Relaxed structures: TaNb3AsP3

In TaNb3AsP3, every P atom was replaced by N, Sb or Bi. Each began in the structure of TaNb3AsP3, and the atoms and the lattice relaxed within its symmetry.

TaNb3AsP3 (Pmm2), relaxed in r2SCAN (our DFT code):
{"group": "Pmm2", "cell": {"a": 3.354, "b": 3.374, "c": 11.528}, "sites": [["As", "1d", 0.5, 0.5, 0.5827], ["Nb", "1a", 0, 0, 0.4928], ["Nb", "1c", 0.5, 0, 0.7564], ["Nb", "1d", 0.5, 0.5, 0.0024], ["P", "1a", 0, 0, 0.0836], ["P", "1b", 0, 0.5, 0.8365], ["P", "1c", 0.5, 0, 0.3285], ["Ta", "1b", 0, 0.5, 0.2475]]}

TaNb3AsP3 (Pmm2), relaxed in OFR2 (VASP):
{"group": "Pmm2", "cell": {"a": 3.343, "b": 3.365, "c": 11.467}, "sites": [["As", "1d", 0.5, 0.5, 0.5829], ["Nb", "1a", 0, 0, 0.4931], ["Nb", "1c", 0.5, 0, 0.7565], ["Nb", "1d", 0.5, 0.5, 0.0023], ["P", "1a", 0, 0, 0.0831], ["P", "1b", 0, 0.5, 0.8363], ["P", "1c", 0.5, 0, 0.3287], ["Ta", "1b", 0, 0.5, 0.2476]]}

TaNb3AsP3 (Pmm2), relaxed in HSE06 (our DFT code):
{"group": "Pmm2", "cell": {"a": 3.336, "b": 3.361, "c": 11.436}, "sites": [["As", "1d", 0.5, 0.5, 0.5829], ["Nb", "1a", 0, 0, 0.4936], ["Nb", "1c", 0.5, 0, 0.7564], ["Nb", "1d", 0.5, 0.5, 0.002], ["P", "1a", 0, 0, 0.0829], ["P", "1b", 0, 0.5, 0.8362], ["P", "1c", 0.5, 0, 0.329], ["Ta", "1b", 0, 0.5, 0.2475]]}

TaNb3AsP3 (Pmm2), relaxed in HISS+SOC (our DFT code):
{"group": "Pmm2", "cell": {"a": 3.324, "b": 3.349, "c": 11.418}, "sites": [["As", "1d", 0.5, 0.5, 0.5829], ["Nb", "1a", 0, 0, 0.4936], ["Nb", "1c", 0.5, 0, 0.7561], ["Nb", "1d", 0.5, 0.5, 0.0019], ["P", "1a", 0, 0, 0.0831], ["P", "1b", 0, 0.5, 0.8362], ["P", "1c", 0.5, 0, 0.3292], ["Ta", "1b", 0, 0.5, 0.2476]]}

TaNb3AsN3 (Pmm2), relaxed in PBEsol (our DFT code):
{"group": "Pmm2", "cell": {"a": 2.868, "b": 2.956, "c": 11.588}, "sites": [["As", "1d", 0.5, 0.5, 0.5976], ["N", "1a", 0, 0, 0.0849], ["N", "1b", 0, 0.5, 0.863], ["N", "1c", 0.5, 0, 0.3006], ["Nb", "1a", 0, 0, 0.4505], ["Nb", "1c", 0.5, 0, 0.7927], ["Nb", "1d", 0.5, 0.5, 0.011], ["Ta", "1b", 0, 0.5, 0.2303]]}

TaNb3AsN3 (Pmm2), relaxed in OFR2 (VASP):
{"group": "Pmm2", "cell": {"a": 2.883, "b": 2.975, "c": 11.577}, "sites": [["As", "1d", 0.5, 0.5, 0.5967], ["N", "1a", 0, 0, 0.0848], ["N", "1b", 0, 0.5, 0.8621], ["N", "1c", 0.5, 0, 0.3015], ["Nb", "1a", 0, 0, 0.4514], ["Nb", "1c", 0.5, 0, 0.792], ["Nb", "1d", 0.5, 0.5, 0.0109], ["Ta", "1b", 0, 0.5, 0.2309]]}

TaNb3AsN3 (Pmm2), relaxed in HSE06 (our DFT code):
{"group": "Pmm2", "cell": {"a": 2.862, "b": 2.967, "c": 11.609}, "sites": [["As", "1d", 0.5, 0.5, 0.5972], ["N", "1a", 0, 0, 0.0847], ["N", "1b", 0, 0.5, 0.8633], ["N", "1c", 0.5, 0, 0.3], ["Nb", "1a", 0, 0, 0.4501], ["Nb", "1c", 0.5, 0, 0.7933], ["Nb", "1d", 0.5, 0.5, 0.0113], ["Ta", "1b", 0, 0.5, 0.2306]]}

TaNb3AsN3 (Pmm2), relaxed in HISS+SOC (our DFT code):
{"group": "Pmm2", "cell": {"a": 2.858, "b": 2.969, "c": 11.523}, "sites": [["As", "1d", 0.5, 0.5, 0.5965], ["N", "1a", 0, 0, 0.0851], ["N", "1b", 0, 0.5, 0.8625], ["N", "1c", 0.5, 0, 0.3004], ["Nb", "1a", 0, 0, 0.451], ["Nb", "1c", 0.5, 0, 0.7926], ["Nb", "1d", 0.5, 0.5, 0.0112], ["Ta", "1b", 0, 0.5, 0.2313]]}

TaNb3AsSb3 (Pmm2), relaxed in PBEsol (our DFT code):
{"group": "Pmm2", "cell": {"a": 3.608, "b": 3.639, "c": 12.089}, "sites": [["As", "1d", 0.5, 0.5, 0.4184], ["Nb", "1a", 0, 0, 0.4873], ["Nb", "1b", 0, 0.5, 0.2613], ["Nb", "1d", 0.5, 0.5, 0.0023], ["Sb", "1a", 0, 0, 0.9187], ["Sb", "1b", 0, 0.5, 0.6608], ["Sb", "1c", 0.5, 0, 0.1746], ["Ta", "1c", 0.5, 0, 0.746]]}

TaNb3AsSb3 (Pmm2), relaxed in OFR2 (VASP):
{"group": "Pmm2", "cell": {"a": 3.612, "b": 3.64, "c": 12.195}, "sites": [["As", "1d", 0.5, 0.5, 0.4181], ["Nb", "1a", 0, 0, 0.4876], ["Nb", "1b", 0, 0.5, 0.262], ["Nb", "1d", 0.5, 0.5, 0.0027], ["Sb", "1a", 0, 0, 0.9182], ["Sb", "1b", 0, 0.5, 0.6605], ["Sb", "1c", 0.5, 0, 0.1743], ["Ta", "1c", 0.5, 0, 0.7461]]}

TaNb3AsSb3 (Pmm2), relaxed in HSE06 (our DFT code):
{"group": "Pmm2", "cell": {"a": 3.611, "b": 3.644, "c": 12.14}, "sites": [["As", "1d", 0.5, 0.5, 0.418], ["Nb", "1a", 0, 0, 0.4875], ["Nb", "1b", 0, 0.5, 0.2616], ["Nb", "1d", 0.5, 0.5, 0.0028], ["Sb", "1a", 0, 0, 0.9187], ["Sb", "1b", 0, 0.5, 0.6605], ["Sb", "1c", 0.5, 0, 0.1745], ["Ta", "1c", 0.5, 0, 0.7459]]}

TaNb3AsSb3 (Pmm2), relaxed in HISS+SOC (our DFT code):
{"group": "Pmm2", "cell": {"a": 3.599, "b": 3.629, "c": 12.121}, "sites": [["As", "1d", 0.5, 0.5, 0.4179], ["Nb", "1a", 0, 0, 0.4876], ["Nb", "1b", 0, 0.5, 0.2619], ["Nb", "1d", 0.5, 0.5, 0.0029], ["Sb", "1a", 0, 0, 0.9185], ["Sb", "1b", 0, 0.5, 0.6604], ["Sb", "1c", 0.5, 0, 0.1745], ["Ta", "1c", 0.5, 0, 0.7459]]}

TaNb3AsBi3 (Pmm2), relaxed in PBEsol (our DFT code):
{"group": "Pmm2", "cell": {"a": 3.667, "b": 3.704, "c": 12.445}, "sites": [["As", "1d", 0.5, 0.5, 0.418], ["Bi", "1a", 0, 0, 0.9182], ["Bi", "1b", 0, 0.5, 0.657], ["Bi", "1c", 0.5, 0, 0.1774], ["Nb", "1a", 0, 0, 0.4818], ["Nb", "1b", 0, 0.5, 0.2677], ["Nb", "1d", 0.5, 0.5, 0.0048], ["Ta", "1c", 0.5, 0, 0.7447]]}

TaNb3AsBi3 (Pmm2), relaxed in OFR2 (VASP):
{"group": "Pmm2", "cell": {"a": 3.67, "b": 3.704, "c": 12.525}, "sites": [["As", "1d", 0.5, 0.5, 0.4178], ["Bi", "1a", 0, 0, 0.9178], ["Bi", "1b", 0, 0.5, 0.657], ["Bi", "1c", 0.5, 0, 0.1769], ["Nb", "1a", 0, 0, 0.4822], ["Nb", "1b", 0, 0.5, 0.2681], ["Nb", "1d", 0.5, 0.5, 0.0049], ["Ta", "1c", 0.5, 0, 0.7448]]}

TaNb3AsBi3 (Pmm2), relaxed in HSE06 (our DFT code):
{"group": "Pmm2", "cell": {"a": 3.665, "b": 3.714, "c": 12.473}, "sites": [["As", "1d", 0.5, 0.5, 0.4176], ["Bi", "1a", 0, 0, 0.9183], ["Bi", "1b", 0, 0.5, 0.6571], ["Bi", "1c", 0.5, 0, 0.1773], ["Nb", "1a", 0, 0, 0.4824], ["Nb", "1b", 0, 0.5, 0.2675], ["Nb", "1d", 0.5, 0.5, 0.005], ["Ta", "1c", 0.5, 0, 0.7443]]}

TaNb3AsBi3 (Pmm2), relaxed in HISS+SOC (our DFT code):
{"group": "Pmm2", "cell": {"a": 3.658, "b": 3.695, "c": 12.43}, "sites": [["As", "1d", 0.5, 0.5, 0.4175], ["Bi", "1a", 0, 0, 0.9183], ["Bi", "1b", 0, 0.5, 0.6573], ["Bi", "1c", 0.5, 0, 0.1771], ["Nb", "1a", 0, 0, 0.4823], ["Nb", "1b", 0, 0.5, 0.2678], ["Nb", "1d", 0.5, 0.5, 0.0045], ["Ta", "1c", 0.5, 0, 0.7449]]}
